Trigonal Sn3MoS6Se2 from first principles

This crystal was modelled from Sn3PtS6Se2 (P3m1; itself made from SnS2 by substitution) by replacing Pt by Mo.

Our DFT code relaxed the cell in r2SCAN+rVV10, with our DFT code's soft PAW datasets, plane waves to 500 eV, Gaussian smearing of 0.1 eV. A copy was also relaxed with rVV10 (our DFT code).

Computing times, on virtual CPUs of a shared Intel Xeon server
Method | k-points | One run
r2SCAN+rVV10 (our DFT code) | 9×9×1 | 85 s on 1 CPU
rVV10 (our DFT code) | 9×9×1 | 45 s on 1 CPU
mBEEF (VASP) | 9×9×1 | not given
r2SCAN+rVV10 (VASP) | 9×9×1 | not given
HSE06 (our DFT code) | 5×5×1 | 86 s on 2 CPUs
One run is the wall time to compute the 12-atom cell from scratch, at fixed geometry with those k-points, plus any analysis of its bands, orbitals and charges, which differs between methods.

A machine-learned potential finds that this structure, once disturbed, distorts and gains at least 41 meV per atom. r2SCAN+rVV10: This metal's phonons change too much with the k-mesh or smearing to give. The formation energy's elemental references include the S8 molecule. The density of states is a broadened average over interpolated bands, and can be 20% or more from the value at the Fermi level itself.

The crystal is trigonal (P3m1). Its primitive cell in fractional coordinates:
a, b, c = 3.604, 3.604, 24.202 Å; α, β, γ = 90°, 90°, 120°
S 0.3333 0.6667 0.0005
S 0.3333 0.6667 0.2454
S 0 0 0.8772
S 0.6667 0.3333 0.6277
S 0.3333 0.6667 0.5051
S 0.3333 0.6667 0.7546
Se 0 0 0.3749
Se 0.6667 0.3333 0.1199
Sn 0.6667 0.3333 0.3071
Sn 0.6667 0.3333 0.816
Sn 0 0 0.5666
Mo 0 0 0.0551

At 0 K, rVV10 finds it unstable, with imaginary vibration at the zone centre (down to 65i cm⁻¹).

Property | Method and value
Formation energy (eV/atom) | r2SCAN+rVV10 gives −0.528, rVV10 gives −0.422
Volume per atom (Å³) | r2SCAN+rVV10 gives 22.69, rVV10 gives 23.31
Density of states within 0.4 eV of E_F (states/eV per atom) | r2SCAN+rVV10 gives 0.21, rVV10 gives 0.29

It has no band gap in r2SCAN+rVV10, and the states at the Fermi level are mainly Mo d.